RhCoAu2 (C2/m)

RhCoAu2 was modelled from RhCoPt2 (C2/m; itself made from RhPt by substitution) by replacing Pt by Au.

We optimised the atoms and lattice with plane-wave PBEsol, keeping the symmetry. For comparison we relaxed it with the machine-learned potential SevenNet-l3i5.

Computing times, on virtual CPUs of a shared Intel Xeon (Granite Rapids) server
Method | k-points | One run
PBEsol | 14×14×8 | 2.2 min on 4 CPUs
SevenNet-l3i5 | n/a | under 1 s on 1 CPU
One run is the wall time to compute the 4-atom cell from scratch, at fixed geometry with those k-points, plus any analysis of its bands, orbitals and charges, which differs between methods.

The density of states is a broadened average over interpolated bands, and can be 20% or more from the value at the Fermi level itself. The Fermi velocity is from interpolated bands, which at times puts it 10 to 20% too low. Bulk RhCoAu2 was computed with parallel spins. At its relaxed geometry under PBEsol, the lower of two antiparallel starts ends about 30 meV per magnetic atom higher, and no other order was tried.

data_RhCoAu2
_symmetry_space_group_name_H-M 'C2/m'
_symmetry_Int_Tables_number 12
_cell_length_a 9.067
_cell_length_b 2.787
_cell_length_c 4.749
_cell_angle_alpha 90
_cell_angle_beta 101.16
_cell_angle_gamma 90
loop_
_atom_site_label
_atom_site_fract_x
_atom_site_fract_y
_atom_site_fract_z
Co1 0 0.5 0
Rh1 0 0 0.5
Au1 0.2455 0 0.2452

Formation energy (eV/atom): PBEsol gives 0.269, SevenNet-l3i5 gives 0.244
Spin moment per atom (μB): PBEsol gives 0.62
Volume per atom (Å³): PBEsol gives 14.72, SevenNet-l3i5 gives 15.57
Bulk modulus (GPa): SevenNet-l3i5 gives 183
Density of states at E_F (states/eV per atom): PBEsol gives 1.25
Mean Fermi velocity (10⁵ m/s): PBEsol gives 2.8

It has no band gap in PBEsol, and the states at the Fermi level are mainly Co d and Rh d. r2SCAN in a DFT program has no result, as it didn't converge within the allowed steps.

At 0 K, SevenNet-l3i5 finds it unstable, with imaginary vibration in a supercell of 32 atoms (down to 35i cm⁻¹). In PBEsol it is unstable against its elements.